Relaxed structures from a DFT study of H on S's site in MoS2 (R3m)

They can include metastable forms and reference structures, such as a clean host or a free molecule. Learned potentials proposed many of the starting structures, and made any amorphous part.

A periodic cell (HMo16S31, charge +1), relaxed in r2SCAN+rVV10:
48
Lattice="6.3508 -3.6667 -6.1949 0 7.3333 -6.1949 6.3508 3.6667 6.1949" pbc="T T T"
S 4.794 0.968 -7.75
S 3.23 3.665 -7.756
S 9.475 3.664 -7.754
S 4.794 6.361 -7.76
S 7.912 6.362 -7.76
S 7.91 0.969 -7.749
H 6.351 3.648 -7.158
Mo 3.208 1.854 -6.194
Mo 6.351 1.86 -6.172
Mo 9.497 1.854 -6.192
Mo 4.797 4.566 -6.184
Mo 7.905 4.565 -6.184
Mo 6.352 7.292 -6.202
S 6.352 -1.843 -4.684
S 1.583 6.421 -4.686
S 4.743 6.397 -4.653
S 7.961 6.397 -4.652
S 11.121 6.421 -4.686
S 4.786 0.905 -4.642
S 7.917 0.904 -4.641
S 3.19 3.694 -4.641
S 6.351 3.666 -4.602
S 9.513 3.694 -4.64
S 3.181 1.84 -1.583
S 6.352 1.816 -1.556
S 9.523 1.84 -1.582
S 4.747 4.596 -1.555
S 7.957 4.596 -1.555
S 6.352 7.326 -1.579
Mo 3.182 -0.01 -0.046
Mo 9.523 -0.01 -0.045
Mo 4.759 2.748 -0.015
Mo 7.945 2.748 -0.015
Mo 1.582 2.755 -0.039
Mo 11.123 2.756 -0.039
Mo 6.352 5.508 -0.014
Mo 4.753 8.251 -0.034
Mo 7.951 8.25 -0.035
S 3.163 1.821 1.522
S 6.352 1.822 1.53
S 9.541 1.823 1.522
S 4.756 4.587 1.539
S 7.949 4.588 1.539
S 6.352 7.349 1.526
S 4.76 2.743 4.595
S 7.944 2.743 4.594
S 6.352 5.505 4.594
Mo 6.352 3.667 6.141

A periodic cell (HMo16S31, charge -1, atomic moments summing to 1.8 μB), relaxed in r2SCAN+rVV10:
48
Lattice="6.3508 -3.6667 -6.1949 0 7.3333 -6.1949 6.3508 3.6667 6.1949" pbc="T T T"
S 4.799 0.973 -7.756
S 7.903 0.973 -7.757
S 3.242 3.666 -7.752
S 9.463 3.668 -7.752
S 4.798 6.355 -7.758
S 7.908 6.357 -7.757
H 6.33 3.672 -7.089
Mo 3.186 1.835 -6.208
Mo 9.517 1.837 -6.208
Mo 6.352 1.849 -6.147
Mo 4.779 4.575 -6.144
Mo 7.926 4.576 -6.144
S 6.353 -1.839 -4.689
S 1.588 6.419 -4.686
S 11.119 6.419 -4.684
S 4.756 0.898 -4.644
S 7.948 0.899 -4.643
S 3.164 3.661 -4.64
S 6.353 3.665 -4.581
S 9.541 3.662 -4.639
S 4.759 6.433 -4.645
S 7.947 6.434 -4.646
S 3.182 1.834 -1.593
S 6.352 1.818 -1.581
S 9.523 1.835 -1.592
S 4.753 4.593 -1.578
S 7.95 4.592 -1.577
S 6.353 7.329 -1.583
Mo 3.187 -0.006 -0.038
Mo 6.352 -0.009 -0.019
Mo 9.52 -0.006 -0.038
Mo 1.589 2.759 -0.04
Mo 4.766 2.75 -0.036
Mo 7.938 2.75 -0.035
Mo 11.116 2.758 -0.04
Mo 6.352 5.499 -0.03
Mo 4.755 8.245 -0.029
Mo 7.951 8.244 -0.03
S 3.175 1.831 1.513
S 6.352 1.837 1.522
S 9.531 1.832 1.513
S 4.764 4.579 1.525
S 7.938 4.577 1.527
S 6.353 7.336 1.52
S 4.754 2.737 4.603
S 7.953 2.737 4.603
S 6.354 5.509 4.599
Mo 6.353 3.664 6.145

A periodic cell (HMo16S31, charge -3), relaxed in r2SCAN+rVV10:
48
Lattice="6.3508 -3.6667 -6.1949 0 7.3333 -6.1949 6.3508 3.6667 6.1949" pbc="T T T"
S 4.797 0.996 -7.77
S 7.898 0.985 -7.771
S 3.248 3.664 -7.76
S 9.458 3.667 -7.764
S 4.799 6.343 -7.759
S 7.89 6.347 -7.762
H 6.565 3.58 -7.085
Mo 6.353 1.842 -6.144
Mo 4.739 4.59 -6.118
Mo 7.946 4.577 -6.137
S 6.348 -1.83 -4.707
S 4.735 0.901 -4.662
S 7.965 0.904 -4.661
S 3.142 3.645 -4.654
S 9.55 3.639 -4.658
S 1.585 6.425 -4.691
S 11.106 6.421 -4.691
S 4.755 6.456 -4.657
S 7.932 6.455 -4.662
S 6.342 3.67 -4.595
S 3.188 1.842 -1.615
S 6.346 1.821 -1.612
S 9.507 1.84 -1.613
S 4.76 4.59 -1.601
S 7.937 4.592 -1.6
S 6.349 7.323 -1.592
Mo 9.507 0.001 -0.051
Mo 1.594 2.77 -0.058
Mo 4.775 2.757 -0.054
Mo 7.919 2.757 -0.055
Mo 11.104 2.771 -0.059
Mo 3.184 0.008 -0.048
Mo 6.343 0.026 -0.039
Mo 3.192 5.488 -0.032
Mo 6.349 5.486 -0.042
Mo 9.503 5.491 -0.028
Mo 4.747 8.242 -0.04
Mo 7.946 8.244 -0.038
S 3.172 1.841 1.497
S 9.522 1.839 1.492
S 6.348 1.85 1.519
S 4.771 4.569 1.518
S 7.924 4.568 1.519
S 6.345 7.339 1.508
S 4.743 2.737 4.597
S 7.949 2.739 4.601
S 6.347 5.511 4.596
Mo 6.345 3.662 6.141

A periodic cell (HMo16S31, charge -2, atomic moments summing to 0.9 μB), relaxed in r2SCAN+rVV10:
48
Lattice="6.3508 -3.6667 -6.1949 0 7.3333 -6.1949 6.3508 3.6667 6.1949" pbc="T T T"
S 4.81 0.969 -7.755
S 7.888 0.971 -7.753
S 4.818 6.375 -7.772
S 7.89 6.377 -7.771
S 3.262 3.67 -7.744
S 9.442 3.676 -7.741
H 6.354 3.602 -7.058
Mo 4.81 4.613 -6.151
Mo 6.345 1.82 -6.115
Mo 7.896 4.62 -6.144
S 6.353 -1.848 -4.687
S 3.181 3.657 -4.658
S 9.525 3.657 -4.658
S 1.594 6.414 -4.689
S 11.113 6.415 -4.686
S 4.737 0.885 -4.639
S 7.964 0.888 -4.641
S 6.352 3.668 -4.578
S 4.761 6.448 -4.641
S 7.945 6.451 -4.638
S 3.187 1.836 -1.596
S 6.352 1.825 -1.588
S 9.516 1.836 -1.594
S 4.755 4.593 -1.582
S 7.946 4.591 -1.581
S 6.352 7.326 -1.586
Mo 3.195 -0.004 -0.042
Mo 6.354 0.018 -0.013
Mo 9.511 -0.004 -0.04
Mo 1.592 2.755 -0.039
Mo 4.772 2.756 -0.038
Mo 7.931 2.755 -0.036
Mo 11.112 2.754 -0.038
Mo 3.165 5.486 -0.02
Mo 6.351 5.495 -0.033
Mo 9.537 5.482 -0.019
Mo 4.75 8.242 -0.03
Mo 7.955 8.241 -0.032
S 3.178 1.829 1.509
S 9.527 1.829 1.511
S 6.351 1.854 1.532
S 4.766 4.579 1.524
S 7.935 4.578 1.526
S 6.353 7.338 1.517
S 4.748 2.733 4.605
S 7.957 2.732 4.603
S 6.352 5.503 4.605
Mo 6.353 3.657 6.146

A periodic cell (HMo16S31, atomic moments summing to 0.9 μB), relaxed in r2SCAN+rVV10:
48
Lattice="6.3508 -3.6667 -6.1949 0 7.3333 -6.1949 6.3508 3.6667 6.1949" pbc="T T T"
S 4.797 0.961 -7.751
S 4.809 6.377 -7.773
S 7.901 6.382 -7.771
S 7.895 0.966 -7.745
S 3.249 3.668 -7.749
S 9.455 3.677 -7.743
H 6.352 3.617 -7.123
Mo 3.2 1.838 -6.2
Mo 9.504 1.84 -6.203
Mo 4.828 4.591 -6.187
Mo 7.884 4.609 -6.172
Mo 6.354 7.311 -6.201
Mo 6.339 1.829 -6.132
S 6.353 -1.848 -4.682
S 3.195 3.686 -4.656
S 9.515 3.682 -4.653
S 1.589 6.417 -4.692
S 11.12 6.419 -4.687
S 4.754 0.889 -4.628
S 7.947 0.893 -4.635
S 6.353 3.665 -4.592
S 4.747 6.406 -4.65
S 7.959 6.417 -4.64
S 3.181 1.839 -1.588
S 6.353 1.819 -1.566
S 9.523 1.839 -1.585
S 4.75 4.595 -1.568
S 7.952 4.593 -1.566
S 6.351 7.327 -1.584
Mo 3.188 -0.01 -0.048
Mo 9.518 -0.008 -0.041
Mo 1.586 2.752 -0.033
Mo 4.762 2.751 -0.025
Mo 7.942 2.75 -0.022
Mo 11.117 2.752 -0.031
Mo 6.351 5.502 -0.024
Mo 7.955 8.249 -0.037
Mo 4.752 8.251 -0.033
S 3.171 1.821 1.517
S 6.35 1.835 1.531
S 9.533 1.823 1.521
S 4.759 4.585 1.531
S 7.941 4.586 1.533
S 6.354 7.345 1.518
S 4.754 2.741 4.597
S 7.949 2.74 4.593
S 6.351 5.509 4.6
Mo 6.353 3.664 6.141

A periodic cell (HMo16S31, charge +1), relaxed in r2SCAN+rVV10:
48
Lattice="6.3508 -3.6667 -6.1949 0 7.3333 -6.1949 6.3508 3.6667 6.1949" pbc="T T T"
Mo 6.353 3.666 -12.354
S 4.787 0.907 -7.755
S 7.92 0.906 -7.753
S 3.188 3.691 -7.758
S 6.353 3.666 -7.797
S 9.518 3.689 -7.758
S 6.354 -1.839 -7.717
S 1.588 6.416 -7.715
S 4.745 6.402 -7.748
S 7.959 6.402 -7.75
S 11.119 6.416 -7.716
Mo 4.772 -0.91 -6.165
Mo 7.934 -0.911 -6.164
Mo 3.208 1.851 -6.203
Mo 6.353 1.865 -6.222
Mo 9.498 1.852 -6.2
Mo 1.6 4.582 -6.17
Mo 4.798 4.567 -6.22
Mo 7.909 4.567 -6.221
Mo 11.106 4.583 -6.17
Mo 3.181 7.323 -6.16
Mo 6.352 7.295 -6.196
Mo 9.524 7.324 -6.162
H 6.356 3.652 -5.241
S 6.352 -1.831 -4.607
S 4.795 0.969 -4.646
S 7.91 0.968 -4.644
S 3.231 3.666 -4.645
S 9.475 3.667 -4.644
S 1.591 6.41 -4.608
S 4.792 6.361 -4.64
S 7.913 6.363 -4.64
S 11.113 6.411 -4.609
S 3.169 1.826 -1.524
S 6.352 1.83 -1.529
S 9.537 1.827 -1.526
S 4.761 4.584 -1.535
S 7.943 4.583 -1.536
S 6.353 7.34 -1.529
Mo 4.759 2.748 0.021
Mo 7.946 2.749 0.02
Mo 6.353 5.507 0.019
S 3.178 1.836 1.579
S 6.354 1.814 1.559
S 9.528 1.837 1.577
S 4.745 4.597 1.56
S 7.962 4.597 1.559
S 6.353 7.33 1.576

A periodic cell (HMo16S31, charge -1, atomic moments summing to 1.8 μB), relaxed in r2SCAN+rVV10:
48
Lattice="6.3508 -3.6667 -6.1949 0 7.3333 -6.1949 6.3508 3.6667 6.1949" pbc="T T T"
Mo 6.354 3.665 -12.353
S 6.354 3.667 -7.817
S 6.354 -1.836 -7.71
S 1.592 6.417 -7.713
S 11.116 6.417 -7.713
Mo 6.353 1.851 -6.253
Mo 4.781 4.574 -6.253
Mo 7.927 4.576 -6.253
Mo 4.766 -0.908 -6.163
Mo 7.941 -0.908 -6.164
Mo 3.186 1.834 -6.191
Mo 9.518 1.836 -6.19
Mo 1.6 4.577 -6.174
Mo 11.107 4.578 -6.174
Mo 3.188 7.328 -6.164
Mo 6.353 7.325 -6.182
Mo 9.52 7.328 -6.163
H 6.331 3.673 -5.308
S 6.355 -1.825 -4.608
S 4.8 0.974 -4.643
S 7.903 0.973 -4.642
S 3.242 3.665 -4.646
S 9.465 3.668 -4.645
S 1.601 6.405 -4.613
S 4.797 6.355 -4.639
S 7.909 6.357 -4.639
S 11.108 6.405 -4.612
S 4.761 -0.899 -1.556
S 7.946 -0.897 -1.555
S 1.599 4.566 -1.56
S 11.107 4.565 -1.559
S 3.192 7.328 -1.562
S 9.516 7.328 -1.562
S 3.178 1.832 -1.518
S 6.353 1.841 -1.525
S 9.529 1.833 -1.517
S 4.771 4.576 -1.529
S 7.933 4.574 -1.53
S 6.354 7.333 -1.525
Mo 4.767 2.75 0.033
Mo 7.938 2.751 0.033
Mo 6.353 5.498 0.028
S 3.181 1.834 1.588
S 6.353 1.818 1.58
S 9.525 1.834 1.589
S 4.753 4.593 1.575
S 7.953 4.593 1.575
S 6.354 7.332 1.578

A periodic cell (HMo16S31, charge -3), relaxed in r2SCAN+rVV10:
48
Lattice="6.3508 -3.6667 -6.1949 0 7.3333 -6.1949 6.3508 3.6667 6.1949" pbc="T T T"
Mo 6.349 3.663 -12.351
S 6.35 3.667 -7.798
S 6.346 -1.833 -7.698
S 1.591 6.414 -7.703
S 11.11 6.42 -7.711
Mo 6.338 1.837 -6.253
Mo 4.74 4.549 -6.251
Mo 7.958 4.597 -6.294
Mo 4.749 -0.901 -6.153
Mo 1.588 4.567 -6.165
Mo 11.102 4.572 -6.174
Mo 3.19 7.324 -6.151
Mo 9.512 7.341 -6.163
Mo 7.938 -0.901 -6.15
H 5.996 3.493 -5.274
S 9.441 3.664 -4.652
S 6.346 -1.823 -4.607
S 4.786 0.97 -4.636
S 7.897 0.989 -4.632
S 3.216 3.651 -4.634
S 4.807 6.336 -4.637
S 7.903 6.339 -4.642
S 1.595 6.399 -4.609
S 11.098 6.403 -4.617
S 7.941 -0.876 -1.556
S 3.203 7.308 -1.561
S 4.765 -0.9 -1.536
S 3.172 1.827 -1.5
S 6.343 1.838 -1.534
S 9.52 1.84 -1.512
S 1.602 4.559 -1.548
S 4.768 4.558 -1.533
S 7.913 4.56 -1.535
S 11.078 4.567 -1.549
S 6.348 7.329 -1.522
S 9.489 7.3 -1.548
Mo 6.358 0.015 0.026
Mo 4.774 2.746 0.041
Mo 7.914 2.75 0.037
Mo 3.181 5.486 0.008
Mo 6.341 5.476 0.031
Mo 9.494 5.481 0.012
S 3.186 1.832 1.606
S 6.347 1.815 1.599
S 9.503 1.838 1.602
S 4.751 4.587 1.585
S 7.928 4.582 1.588
S 6.336 7.315 1.584

A periodic cell (HMo16S31, charge -2, atomic moments summing to 0.9 μB), relaxed in r2SCAN+rVV10:
48
Lattice="6.3508 -3.6667 -6.1949 0 7.3333 -6.1949 6.3508 3.6667 6.1949" pbc="T T T"
Mo 6.353 3.66 -12.352
S 6.354 3.671 -7.82
S 6.353 -1.847 -7.713
S 3.182 3.659 -7.738
S 9.523 3.66 -7.737
S 1.596 6.413 -7.708
S 11.11 6.413 -7.708
Mo 6.352 1.822 -6.288
Mo 4.763 -0.911 -6.166
Mo 7.943 -0.912 -6.166
Mo 3.188 1.815 -6.188
Mo 9.516 1.817 -6.187
Mo 1.604 4.575 -6.171
Mo 4.812 4.613 -6.244
Mo 7.895 4.615 -6.244
Mo 11.102 4.575 -6.171
Mo 3.195 7.33 -6.159
Mo 9.511 7.33 -6.16
H 6.35 3.608 -5.337
S 3.261 3.669 -4.655
S 9.445 3.671 -4.654
S 6.353 -1.828 -4.614
S 4.814 0.97 -4.648
S 7.891 0.97 -4.647
S 1.605 6.4 -4.612
S 4.815 6.379 -4.622
S 7.892 6.379 -4.622
S 11.102 6.401 -4.612
S 4.763 -0.886 -1.558
S 7.943 -0.886 -1.558
S 1.614 4.551 -1.567
S 11.092 4.551 -1.567
S 3.182 1.829 -1.516
S 9.524 1.83 -1.516
S 6.353 1.854 -1.537
S 4.773 4.577 -1.531
S 7.932 4.576 -1.532
S 6.353 7.335 -1.521
Mo 6.353 0.018 0.01
Mo 4.775 2.755 0.031
Mo 7.931 2.756 0.031
Mo 6.353 5.495 0.031
S 3.188 1.837 1.592
S 6.353 1.827 1.585
S 9.518 1.837 1.592
S 4.755 4.593 1.577
S 7.95 4.593 1.577
S 6.353 7.328 1.584

A periodic cell (HMo16S31, atomic moments summing to 0.9 μB), relaxed in r2SCAN+rVV10:
48
Lattice="6.3508 -3.6667 -6.1949 0 7.3333 -6.1949 6.3508 3.6667 6.1949" pbc="T T T"
Mo 6.354 3.665 -12.352
S 6.355 3.666 -7.808
S 6.354 -1.844 -7.718
S 3.196 3.686 -7.738
S 9.52 3.679 -7.744
S 1.594 6.415 -7.708
S 4.751 6.406 -7.746
S 11.118 6.417 -7.714
Mo 6.335 1.831 -6.268
Mo 4.766 -0.914 -6.173
Mo 7.938 -0.915 -6.17
Mo 3.198 1.836 -6.197
Mo 9.506 1.84 -6.191
Mo 1.605 4.582 -6.165
Mo 4.832 4.585 -6.209
Mo 7.888 4.612 -6.232
Mo 11.105 4.584 -6.171
Mo 3.189 7.323 -6.156
Mo 6.355 7.313 -6.195
Mo 9.518 7.327 -6.165
H 6.356 3.619 -5.276
S 7.892 0.967 -4.653
S 9.457 3.68 -4.655
S 6.352 -1.826 -4.611
S 4.796 0.962 -4.646
S 3.249 3.666 -4.648
S 1.597 6.408 -4.604
S 4.809 6.376 -4.625
S 7.904 6.383 -4.627
S 11.107 6.409 -4.609
S 7.957 -0.91 -1.566
S 1.599 4.561 -1.566
S 11.103 4.556 -1.576
S 3.177 1.823 -1.521
S 6.35 1.84 -1.531
S 9.529 1.827 -1.527
S 4.764 4.583 -1.53
S 7.935 4.583 -1.534
S 6.356 7.34 -1.521
Mo 4.763 2.751 0.027
Mo 7.942 2.751 0.023
Mo 6.352 5.502 0.026
S 3.179 1.836 1.584
S 6.353 1.818 1.567
S 9.526 1.836 1.58
S 4.748 4.595 1.57
S 7.955 4.594 1.567
S 6.352 7.331 1.581

A periodic cell (HMo16S31, charge -2, atomic moments summing to 0.9 μB), relaxed in r2SCAN+rVV10:
48
Lattice="6.3508 -3.6667 -6.1949 0 7.3333 -6.1949 6.3508 3.6667 6.1949" pbc="T T T"
S 4.838 0.976 -7.713
S 7.913 0.956 -7.747
S 9.438 3.623 -7.734
S 3.245 3.668 -7.72
S 7.884 6.343 -7.737
S 4.787 6.36 -7.741
H 6.23 3.855 -7.078
Mo 11.084 4.555 -6.208
Mo 3.179 7.317 -6.206
Mo 6.334 7.331 -6.191
Mo 9.502 7.313 -6.216
Mo 6.415 1.811 -6.09
Mo 7.894 4.549 -6.144
Mo 4.765 4.611 -6.1
S 6.339 -1.862 -4.67
S 1.573 6.401 -4.66
S 11.094 6.396 -4.668
S 4.752 0.888 -4.63
S 7.959 0.854 -4.603
S 3.153 3.637 -4.623
S 6.343 3.649 -4.563
S 9.521 3.64 -4.628
S 4.75 6.448 -4.607
S 7.929 6.414 -4.631
S 3.183 1.82 -1.57
S 6.346 1.81 -1.566
S 9.513 1.822 -1.576
S 4.755 4.572 -1.552
S 7.95 4.579 -1.562
S 6.342 7.31 -1.56
S 4.734 10.048 -1.572
S 7.943 10.054 -1.564
Mo 1.587 2.738 -0.017
Mo 4.769 2.737 -0.01
Mo 7.932 2.739 -0.018
Mo 11.105 2.743 -0.017
Mo 3.163 5.454 0.018
Mo 6.352 5.477 -0.008
Mo 9.531 5.489 0
Mo 7.941 8.228 -0.005
Mo 6.336 10.973 -0.027
S 3.168 1.816 1.537
S 9.521 1.815 1.531
S 7.943 4.564 1.545
S 6.336 7.322 1.539
S 6.353 1.831 1.552
S 4.775 4.557 1.556
S 6.342 5.489 4.627

A periodic cell (HMo16S31, charge -2, atomic moments summing to 0.9 μB), relaxed in r2SCAN+rVV10:
48
Lattice="6.3508 -3.6667 -6.1949 0 7.3333 -6.1949 6.3508 3.6667 6.1949" pbc="T T T"
S 4.782 0.938 -7.769
S 4.842 6.349 -7.762
S 7.889 0.978 -7.74
S 3.26 3.647 -7.744
S 9.47 3.683 -7.727
S 7.92 6.348 -7.745
H 6.101 3.39 -7.139
Mo 1.62 4.56 -6.218
Mo 4.823 4.565 -6.165
Mo 6.291 1.816 -6.136
Mo 7.965 4.614 -6.092
S 6.371 -1.847 -4.682
S 7.958 0.899 -4.652
S 3.195 3.641 -4.65
S 1.618 6.405 -4.682
S 11.143 6.413 -4.669
S 4.735 0.871 -4.624
S 9.571 3.642 -4.63
S 6.373 3.656 -4.59
S 4.779 6.422 -4.646
S 7.969 6.451 -4.617
S 3.196 1.826 -1.593
S 6.367 1.808 -1.58
S 9.527 1.821 -1.583
S 4.763 4.586 -1.58
S 7.948 4.574 -1.573
S 6.367 7.314 -1.576
S 4.77 10.061 -1.571
S 7.974 10.054 -1.585
Mo 3.213 -0.019 -0.039
Mo 6.379 -0.001 -0.008
Mo 9.534 -0.007 -0.019
Mo 4.782 2.744 -0.036
Mo 7.941 2.742 -0.025
Mo 11.121 2.745 -0.032
Mo 1.603 2.753 -0.037
Mo 3.189 5.5 -0.015
Mo 6.359 5.483 -0.024
Mo 9.538 5.459 -0.007
Mo 4.781 8.234 -0.01
S 3.191 1.821 1.509
S 6.358 1.837 1.537
S 9.541 1.825 1.525
S 4.771 4.566 1.53
S 7.936 4.562 1.539
S 6.38 7.323 1.531
S 6.368 5.497 4.61
Mo 6.375 3.653 6.157

A periodic cell (HMo32S63, charge +1), relaxed in r2SCAN+rVV10:
96
Lattice="-12.7017 0 0 -6.3508 -11 0 -6.3508 -3.6667 12.3898" pbc="T T T"
Mo -12.702 -11 0.004
Mo -14.29 -8.249 0.003
Mo -11.114 -8.249 0.003
Mo -7.938 -8.249 -0.001
Mo -4.763 -8.249 -0.001
Mo -12.702 -5.499 0.003
Mo -9.526 -5.499 0.005
Mo -6.351 -5.499 0.006
Mo -3.176 -5.499 0.005
Mo -11.114 -2.749 -0.001
Mo -7.938 -2.75 0.006
Mo -4.763 -2.75 0.006
Mo -1.588 -2.75 -0.001
Mo -9.526 0 -0.001
Mo -3.176 0 -0.001
S -6.351 -9.174 1.549
S -11.121 -0.912 1.549
S -1.581 -0.912 1.549
S -15.88 -9.167 1.554
S -12.702 -9.166 1.556
S -9.524 -9.168 1.554
S -14.29 -6.416 1.557
S -11.114 -6.416 1.557
S -7.938 -6.42 1.558
S -4.763 -6.42 1.558
S -12.702 -3.663 1.554
S -9.529 -3.664 1.558
S -6.351 -3.666 1.562
S -3.173 -3.664 1.558
S -7.942 -0.914 1.558
S -4.76 -0.914 1.557
S -15.936 -10.999 4.644
S -12.702 -11.004 4.625
S -9.468 -10.999 4.644
S -17.493 -8.302 4.643
S -14.294 -8.252 4.614
S -11.11 -8.253 4.614
S -7.909 -8.303 4.643
S -15.881 -5.498 4.625
S -12.702 -5.494 4.614
S -9.523 -5.498 4.625
S -6.351 -5.52 4.643
S -14.259 -2.699 4.644
S -11.145 -2.698 4.644
S -7.956 -2.739 4.643
S -4.746 -2.739 4.643
H -19.05 -11.001 5.244
Mo -22.197 -12.816 6.202
Mo -19.054 -12.797 6.22
Mo -15.908 -12.815 6.202
Mo -12.701 -12.829 6.186
Mo -20.608 -10.104 6.219
Mo -17.495 -10.101 6.221
Mo -14.301 -10.082 6.17
Mo -11.103 -10.083 6.17
Mo -19.052 -7.37 6.2
Mo -15.882 -7.343 6.17
Mo -12.702 -7.333 6.164
Mo -9.52 -7.344 6.169
Mo -14.284 -4.574 6.17
Mo -11.12 -4.573 6.17
Mo -7.941 -4.585 6.185
Mo -4.76 -4.585 6.185
S -12.702 -10.989 7.728
S -14.288 -8.248 7.722
S -11.115 -8.248 7.721
S -15.869 -5.505 7.727
S -12.701 -5.502 7.721
S -9.535 -5.506 7.726
S -6.351 -5.508 7.738
S -7.945 -2.746 7.739
S -4.757 -2.746 7.739
S -19.051 -10.999 7.799
S -15.886 -10.977 7.756
S -9.517 -10.977 7.756
S -17.45 -8.269 7.756
S -7.953 -8.27 7.755
S -14.266 -2.754 7.757
S -11.138 -2.753 7.756
S -22.227 -12.832 10.836
S -19.053 -12.834 10.84
S -15.879 -12.832 10.836
S -12.702 -12.828 10.83
S -20.641 -10.082 10.84
S -17.464 -10.082 10.84
S -14.289 -10.08 10.84
S -11.115 -10.08 10.839
S -19.053 -7.334 10.836
S -15.874 -7.333 10.839
S -12.702 -7.333 10.841
S -9.529 -7.333 10.839
S -17.461 -4.585 10.83
S -14.288 -4.585 10.839
S -11.116 -4.585 10.839
S -7.943 -4.585 10.83
Mo -6.351 -3.666 12.377

A periodic cell (HMo32S63, charge -1, atomic moments summing to 1.8 μB), relaxed in r2SCAN+rVV10:
96
Lattice="-12.7017 0 0 -6.3508 -11 0 -6.3508 -3.6667 12.3898" pbc="T T T"
Mo -12.701 -10.999 0.006
Mo -9.523 -10.999 0.001
Mo -7.937 -8.251 0.001
Mo -4.765 -8.251 0.001
Mo -14.29 -8.249 0.003
Mo -11.113 -8.249 0.003
Mo -12.702 -5.498 0.003
Mo -9.526 -5.499 0.006
Mo -6.35 -5.501 0.006
Mo -3.176 -5.499 0.006
Mo -11.115 -2.747 0.001
Mo -7.939 -2.748 0.006
Mo -4.762 -2.749 0.007
Mo -1.587 -2.747 0.002
Mo -9.529 0.001 0.001
S -15.879 -9.167 1.557
S -12.701 -9.165 1.56
S -9.524 -9.167 1.557
S -6.35 -9.174 1.556
S -14.289 -6.416 1.56
S -11.114 -6.416 1.56
S -7.938 -6.42 1.56
S -4.763 -6.421 1.56
S -12.701 -3.664 1.557
S -9.529 -3.664 1.56
S -6.351 -3.666 1.561
S -3.171 -3.664 1.561
S -11.121 -0.911 1.555
S -7.942 -0.913 1.56
S -4.759 -0.914 1.56
S -1.58 -0.911 1.556
S -12.701 -11.002 4.637
S -14.3 -8.257 4.634
S -11.104 -8.257 4.633
S -15.878 -5.499 4.635
S -12.702 -5.489 4.632
S -9.523 -5.498 4.633
S -6.35 -5.51 4.644
S -7.947 -2.743 4.644
S -4.753 -2.743 4.645
S -15.941 -10.999 4.66
S -9.461 -10.998 4.661
S -17.496 -8.306 4.659
S -7.907 -8.307 4.658
S -14.256 -2.693 4.66
S -11.148 -2.692 4.658
H -19.068 -11 5.32
Mo -22.22 -12.827 6.206
Mo -15.886 -12.829 6.204
Mo -14.3 -10.087 6.191
Mo -11.105 -10.087 6.191
Mo -19.054 -7.344 6.204
Mo -15.886 -7.339 6.19
Mo -12.702 -7.333 6.18
Mo -9.519 -7.339 6.188
Mo -14.288 -4.572 6.19
Mo -11.116 -4.572 6.188
Mo -7.939 -4.583 6.188
Mo -4.763 -4.582 6.189
Mo -6.351 -1.832 6.19
Mo -19.053 -12.812 6.267
Mo -20.62 -10.094 6.265
Mo -17.483 -10.092 6.267
S -12.702 -10.996 7.74
S -14.29 -8.249 7.734
S -11.114 -8.249 7.734
S -15.874 -5.501 7.737
S -12.702 -5.5 7.733
S -9.529 -5.501 7.737
S -6.352 -5.497 7.744
S -7.937 -2.752 7.746
S -4.766 -2.752 7.747
S -19.052 -11 7.838
S -15.865 -11.003 7.773
S -9.538 -11.002 7.774
S -17.462 -8.235 7.772
S -7.944 -8.236 7.771
S -14.299 -2.76 7.774
S -11.105 -2.761 7.772
S -22.226 -12.832 10.836
S -19.052 -12.834 10.84
S -15.877 -12.832 10.837
S -12.701 -12.828 10.828
S -20.641 -10.082 10.84
S -17.463 -10.082 10.84
S -14.288 -10.08 10.839
S -11.113 -10.08 10.839
S -19.052 -7.334 10.837
S -15.874 -7.334 10.84
S -12.701 -7.333 10.843
S -9.527 -7.333 10.84
S -17.46 -4.585 10.829
S -14.287 -4.584 10.84
S -11.115 -4.584 10.84
S -7.941 -4.585 10.83
Mo -6.351 -3.665 12.378
